Relaxed structures: InBi

The amount of Lu in InBi was varied, by putting it in place of one In atom in cells of 32, 16 and 8 atoms. In each cell the atoms and the lattice relaxed.

InBi (P4/nmm), relaxed in HSE12s:
{"group": "P4/nmm", "origin": 2, "cell": {"a": 4.878, "c": 5.175}, "sites": [["Bi", "2c", 0.25, 0.25, 0.6323], ["In", "2a", 0.25, 0.75, 0]]}

Lu substituting for In in InBi (P4/nmm), 6.25% Lu, relaxed in PBEsol:
{"group": "I-4m2", "cell": {"a": 9.871, "c": 19.068}, "sites": [["Bi", "8i", 0, 0.2433, 0.147], ["Bi", "8i", 0, 0.2479, 0.6499], ["Bi", "8i", 0, 0.2506, 0.8973], ["Bi", "8i", 0, 0.2515, 0.4011], ["In", "2b", 0, 0, 0.5], ["In", "2c", 0, 0.5, 0.25], ["In", "2d", 0, 0.5, 0.75], ["In", "4e", 0, 0, 0.251], ["In", "4f", 0, 0.5, 0.5018], ["In", "8g", 0.248, 0.248, 0], ["In", "8h", 0.2493, 0.2507, 0.25], ["Lu", "2a", 0, 0, 0]]}

Lu substituting for In in InBi (P4/nmm), 6.25% Lu, relaxed in r2SCAN (doubtful: it relaxed to a cell whose proportions differ from the given one's by over 8%):
{"group": "I-4m2", "cell": {"a": 9.713, "c": 21.551}, "sites": [["Bi", "8i", 0, 0.2475, 0.6631], ["Bi", "8i", 0, 0.25, 0.4125], ["Bi", "8i", 0, 0.2506, 0.1606], ["Bi", "8i", 0, 0.2538, 0.912], ["In", "2b", 0, 0, 0.5], ["In", "2c", 0, 0.5, 0.25], ["In", "2d", 0, 0.5, 0.75], ["In", "4e", 0, 0, 0.2479], ["In", "4f", 0, 0.5, 0.0002], ["In", "8g", 0.2492, 0.2492, 0], ["In", "8h", 0.2486, 0.2514, 0.25], ["Lu", "2a", 0, 0, 0]]}

Lu substituting for In in InBi (P4/nmm), 6.25% Lu, relaxed in HSE06:
{"group": "I-4m2", "cell": {"a": 9.819, "c": 20.366}, "sites": [["Bi", "8i", 0, 0.2473, 0.6584], ["Bi", "8i", 0, 0.248, 0.1557], ["Bi", "8i", 0, 0.2504, 0.4078], ["Bi", "8i", 0, 0.2551, 0.9068], ["In", "2b", 0, 0, 0.5], ["In", "2c", 0, 0.5, 0.25], ["In", "2d", 0, 0.5, 0.75], ["In", "4e", 0, 0, 0.2486], ["In", "4f", 0, 0.5, 0.0002], ["In", "8g", 0.2493, 0.2493, 0], ["In", "8h", 0.2493, 0.2507, 0.25], ["Lu", "2a", 0, 0, 0]]}

Lu substituting for In in InBi (P4/nmm), 6.25% Lu, relaxed in HSE12s:
{"group": "I-4m2", "cell": {"a": 9.816, "c": 20.444}, "sites": [["Bi", "8i", 0, 0.2474, 0.6591], ["Bi", "8i", 0, 0.2483, 0.1566], ["Bi", "8i", 0, 0.2502, 0.4085], ["Bi", "8i", 0, 0.256, 0.9077], ["In", "2b", 0, 0, 0.5], ["In", "2c", 0, 0.5, 0.25], ["In", "2d", 0, 0.5, 0.75], ["In", "4e", 0, 0, 0.2485], ["In", "4f", 0, 0.5, 0.0005], ["In", "8g", 0.2494, 0.2494, 0], ["In", "8h", 0.2493, 0.2507, 0.25], ["Lu", "2a", 0, 0, 0]]}

Lu substituting for In in InBi (P4/nmm), 12.5% Lu, relaxed in PBEsol:
{"group": "I-4m2", "cell": {"a": 9.919, "c": 9.383}, "sites": [["Bi", "8i", 0, 0.2453, 0.7062], ["Bi", "8i", 0, 0.2513, 0.2047], ["In", "2b", 0, 0, 0.5], ["In", "4f", 0, 0.5, 0.5028], ["In", "8g", 0.2489, 0.2489, 0], ["Lu", "2a", 0, 0, 0]]}

Lu substituting for In in InBi (P4/nmm), 12.5% Lu, relaxed in r2SCAN (doubtful: it relaxed to a cell whose proportions differ from the given one's by over 8%):
{"group": "I-4m2", "cell": {"a": 9.792, "c": 10.574}, "sites": [["Bi", "8i", 0, 0.2497, 0.6775], ["Bi", "8i", 0, 0.2546, 0.1763], ["In", "2b", 0, 0, 0.5], ["In", "4f", 0, 0.5, 0.5013], ["In", "8g", 0.2486, 0.2486, 0], ["Lu", "2a", 0, 0, 0]]}

Lu substituting for In in InBi (P4/nmm), 12.5% Lu, relaxed in HSE06:
{"group": "I-4m2", "cell": {"a": 9.937, "c": 9.86}, "sites": [["Bi", "8i", 0, 0.2473, 0.6907], ["Bi", "8i", 0, 0.2558, 0.1877], ["In", "2b", 0, 0, 0.5], ["In", "4f", 0, 0.5, 0.5041], ["In", "8g", 0.2493, 0.2493, 0], ["Lu", "2a", 0, 0, 0]]}

Lu substituting for In in InBi (P4/nmm), 12.5% Lu, relaxed in HSE12s:
{"group": "I-4m2", "cell": {"a": 9.931, "c": 9.908}, "sites": [["Bi", "8i", 0, 0.2471, 0.6891], ["Bi", "8i", 0, 0.2571, 0.1855], ["In", "2b", 0, 0, 0.5], ["In", "4f", 0, 0.5, 0.5052], ["In", "8g", 0.2495, 0.2495, 0], ["Lu", "2a", 0, 0, 0]]}

Lu substituting for In in InBi (P4/nmm), 25% Lu, relaxed in PBEsol:
{"group": "I-42m", "cell": {"a": 7.194, "c": 8.617}, "sites": [["Bi", "8i", 0.2369, 0.2369, 0.7186], ["In", "2b", 0, 0, 0.5], ["In", "4c", 0, 0.5, 0], ["Lu", "2a", 0, 0, 0]]}

Lu substituting for In in InBi (P4/nmm), 25% Lu, relaxed in HSE06 (doubtful: it relaxed to a cell whose proportions differ from the given one's by over 8%):
{"group": "I-42m", "cell": {"a": 7.115, "c": 9.446}, "sites": [["Bi", "8i", 0.2386, 0.2386, 0.6908], ["In", "2b", 0, 0, 0.5], ["In", "4c", 0, 0.5, 0], ["Lu", "2a", 0, 0, 0]]}

Lu substituting for In in InBi (P4/nmm), 25% Lu, relaxed in HSE12s (doubtful: it relaxed to a cell whose proportions differ from the given one's by over 8%):
{"group": "I-42m", "cell": {"a": 7.109, "c": 9.557}, "sites": [["Bi", "8i", 0.2384, 0.2384, 0.6882], ["In", "2b", 0, 0, 0.5], ["In", "4c", 0, 0.5, 0], ["Lu", "2a", 0, 0, 0]]}
